Trigonal Ru2Co2NiAl5 from first principles

The starting structure is that of RuAl (Pm-3m), with 2/5 of the Ru replaced by Co and 1/5 of the Ru replaced by Ni in one ordered arrangement.

The geometry is from PBEsol (our DFT code, 420 eV cutoff) under symmetry constraints. Values from the machine-learned potential SevenNet-l3i5 follow a separate relaxation.

Computing times, on virtual CPUs of a shared AMD EPYC server
Method | k-points | One run
PBEsol (our DFT code) | 9×9×9 | 40 s on 1 CPU
MS-B86bl (VASP) | 9×9×9 | not given
r2SCAN (our DFT code) | 9×9×9 | 42 s on 1 CPU
HSE06 (our DFT code) | 9×9×9 | 45 s on 12 CPUs
HSE12s (our DFT code) | 9×9×9 | 50 s on 12 CPUs
SevenNet-l3i5 | n/a | under 1 s on 1 CPU
One run is the wall time to compute the 10-atom cell from scratch, at fixed geometry with those k-points, plus any analysis of its bands, orbitals and charges, which differs between methods.

The properties listed below are for a state with no moment on Co or Ni. The density of states is a broadened average over interpolated bands, and can be 20% or more from the value at the Fermi level itself.

{"space_group": "R-3m (No. 166, hexagonal axes)", "abc_angstrom": [4.092, 4.092, 25.078], "angles": [90, 90, 120], "sites": [["Al", "6c", 0, 0, 0.1028], ["Al", "6c", 0, 0, 0.2991], ["Al", "3b", 0, 0, 0.5], ["Co", "6c", 0, 0, 0.1996], ["Ni", "3a", 0, 0, 0], ["Ru", "6c", 0, 0, 0.3999]]}

Formation energy (eV/atom): PBEsol gives −0.665, SevenNet-l3i5 gives −0.691
Volume per atom (Å³): PBEsol gives 12.12, SevenNet-l3i5 gives 12.46
Bulk modulus (GPa): PBEsol gives 200, SevenNet-l3i5 gives 197
Density of states at E_F (states/eV per atom): PBEsol gives 0.21
Shear modulus (GPa): PBEsol gives 123, SevenNet-l3i5 gives 69
Debye temperature from elasticity (K): PBEsol gives 601, SevenNet-l3i5 gives 459
Highest phonon at Γ (cm⁻¹): PBEsol gives 380, SevenNet-l3i5 gives 346

It has no band gap in PBEsol, and the states at the Fermi level are mainly Co d and Ru d. It has none in HSE06 or HSE12s either.

At 0 K, PBEsol finds no imaginary vibration at the zone centre.